Relaxed structures: Hf3ZrO8

One point defect at a time was put into Hf3ZrO8: O vacancy (site 1 of 8); Hf vacancy (site 1 of 3). The perfect cell has 24 atoms. Its lattice was held, and the atoms relaxed.

Hf3ZrO8 (P1), relaxed in PBE (VASP):
24
Lattice="-0.0052 5.0527 5.0829 -0.0044 -5.0704 5.1004 5.2807 5.0611 -0.0137" pbc="T T T"
O 1.208 2.329 2.548
O 3.859 2.702 2.54
O 1.917 -0.346 3.107
O 1.917 4.715 3.099
O 4.553 5.382 3.059
Hf 0.172 -1.354 3.82
Hf 2.814 1.347 3.811
Hf 0.172 3.707 3.811
Hf 2.814 6.409 3.802
O 1.423 -2.731 5.093
O 1.423 2.331 5.084
O 4.077 2.704 5.075
O 4.076 7.766 5.066
O 0.691 -0.348 5.632
O 3.343 0.349 5.621
O 0.691 4.714 5.624
O 3.343 5.411 5.612
Zr 2.473 -1.349 6.361
Hf 5.105 1.343 6.36
Zr 2.472 3.713 6.352
Hf 5.105 6.404 6.351
O 1.203 2.321 7.64
O 3.854 2.693 7.632
O 4.548 5.373 8.151

A neutral O vacancy (site 1 of 8) in Hf3ZrO8 (P1), 24-atom cell, relaxed in PBE (VASP):
23
Lattice="-0.0052 5.0527 5.0829 -0.0044 -5.0704 5.1004 5.2807 5.0611 -0.0137" pbc="T T T"
O 3.821 2.683 2.539
O 1.917 -0.326 3.09
O 1.927 4.683 3.129
O 4.58 5.408 3.084
Hf 0.172 -1.338 3.824
Hf 2.854 1.316 3.839
Hf 0.16 3.692 3.77
Hf 2.819 6.409 3.801
O 1.403 2.328 5
O 4.084 2.72 5.07
O 4.057 7.766 5.06
O 1.411 -2.768 5.153
O 0.702 -0.332 5.61
O 3.354 5.401 5.603
O 3.333 0.394 5.679
O 0.688 4.699 5.651
Zr 2.451 3.711 6.317
Hf 5.091 6.407 6.333
Zr 2.453 -1.362 6.385
Hf 5.12 1.358 6.36
O 1.206 2.322 7.635
O 3.874 2.701 7.63
O 4.571 5.383 8.143
